Crystal record: MgPt2In (I4/mmm)

This crystal was built from MgPt2Ga (I4/mmm) by replacing Ga by In.

We optimised the atoms and lattice with plane-wave r2SCAN in our DFT code, keeping the symmetry. For comparison we relaxed it with the hybrid HSE06 (our DFT code).

Computing times, on virtual CPUs of a shared AMD EPYC server
Method | k-points | One run
r2SCAN (our DFT code) | 13×13×13 | 45 s on 1 CPU
TPSS (VASP) | 13×13×13 | not given
SCAN+rVV10 (VASP) | 13×13×13 | not given
HSE06 (our DFT code) | 11×11×11 | 30 s on 8 CPUs
One run is the wall time to compute the 4-atom cell from scratch, at fixed geometry with those k-points, plus any analysis of its bands, orbitals and charges, which differs between methods.

The plasma energy is the unscreened one, from the bands' slopes on the Fermi surface, which was sampled on a fine grid of its own, and not on the k-mesh. It is not the plasmon's energy, which is shifted by transitions between bands. Among metals that have been measured, Drude fits to optical data mostly come within 10% of such values for simple and noble metals. They are up to about 40% lower for transition metals and their compounds, and lower still for strongly correlated ones. The mean over directions is a root mean square, and can be far from the value in any one direction: here the values in the basal plane and along c differ by a factor of up to 1.6. Spin-orbit coupling can matter with Pt: in tests on metals with 5d elements, it lowered the plasma energy by 5% typically and 17% at most. The resistivity is only the part that phonons cause in a perfect, ordered crystal, by the Boltzmann equation with harmonic phonons and no thermal expansion. In tests, half of 74 compounds measured 1.1 to 2 times r2SCAN's value, or 1.2 to 2.1 times PBEsol's, in part from their defects. A quarter measured more, carbides often several times as much, and a few about a third less than was computed. Spin-orbit coupling is left out, and can matter with Pt: in tests with Ta, W, Re, Ir and Pt, leaving it out put the resistivity 4 to 36% low. The mean over directions is the inverse of the mean conductivity, and is near a polycrystal's value. HSE06 tends to make a metal's bands too wide and its moments too large, so a GGA is often nearer to measurement.

The crystal is tetragonal (I4/mmm). Its primitive cell in fractional coordinates:
a, b, c = 4.793, 4.793, 4.793 Å; α, β, γ = 128.28°, 128.28°, 76.17°
Mg 0 0 0
In 0.5 0.5 0
Pt 0.75 0.25 0.5
Pt 0.25 0.75 0.5

Method | Formation energy (eV/atom) | Volume per atom (Å³) | Resistivity from phonons at 300 K (mean over directions), in μΩ cm | Drude plasma energy (mean over directions), in eV
r2SCAN | −0.749 | 16.49 | 4.35 | 6.96
HSE06 | −0.837 | 16.46 | n/a | n/a

It has no band gap in r2SCAN. It has none in HSE06 either.

At 0 K, r2SCAN finds no imaginary vibration in a supercell of 500 atoms.